Relaxed structures: ScCo3B2

In ScCo3B2, every Co atom was replaced by Fe or Ni. Each began in the structure of ScCo3B2, and the atoms and the lattice relaxed within its symmetry.

ScCo3B2 (P6/mmm), relaxed in PBEsol (VASP):
{"group": "P6/mmm", "cell": {"a": 4.825, "c": 2.953}, "sites": [["B", "2c", "1/3", "2/3", 0], ["Co", "3g", 0, 0.5, 0.5], ["Sc", "1a", 0, 0, 0]]}

ScCo3B2 (P6/mmm), relaxed in WC (Quantum ESPRESSO):
{"group": "P6/mmm", "cell": {"a": 4.833, "c": 2.942}, "sites": [["B", "2c", "1/3", "2/3", 0], ["Co", "3g", 0, 0.5, 0.5], ["Sc", "1a", 0, 0, 0]]}

ScCo3B2 (P6/mmm), relaxed in vdW-DF2 (SIESTA):
{"group": "P6/mmm", "cell": {"a": 4.987, "c": 3.031}, "sites": [["B", "2c", "1/3", "2/3", 0], ["Co", "3g", 0, 0.5, 0.5], ["Sc", "1a", 0, 0, 0]]}

ScFe3B2 (P6/mmm), spin-polarized, unstable to distortion according to a learned potential, relaxed in WC (Quantum ESPRESSO):
{"group": "P6/mmm", "cell": {"a": 4.879, "c": 2.988}, "sites": [["B", "2c", "1/3", "2/3", 0], ["Fe", "3g", 0, 0.5, 0.5], ["Sc", "1a", 0, 0, 0]]}

ScFe3B2 (P6/mmm), spin-polarized, unstable to distortion according to a learned potential, relaxed in r2SCAN (VASP) (doubtful):
{"group": "P6/mmm", "cell": {"a": 4.853, "c": 3.152}, "sites": [["B", "2c", "1/3", "2/3", 0], ["Fe", "3g", 0, 0.5, 0.5], ["Sc", "1a", 0, 0, 0]]}

ScNi3B2 (P6/mmm), unstable to distortion according to a learned potential, relaxed in WC (Quantum ESPRESSO):
{"group": "P6/mmm", "cell": {"a": 4.794, "c": 3.081}, "sites": [["B", "2c", "1/3", "2/3", 0], ["Ni", "3g", 0, 0.5, 0.5], ["Sc", "1a", 0, 0, 0]]}

ScNi3B2 (P6/mmm), unstable to distortion according to a learned potential, relaxed in vdW-DF2 (SIESTA):
{"group": "P6/mmm", "cell": {"a": 4.974, "c": 3.129}, "sites": [["B", "2c", "1/3", "2/3", 0], ["Ni", "3g", 0, 0.5, 0.5], ["Sc", "1a", 0, 0, 0]]}
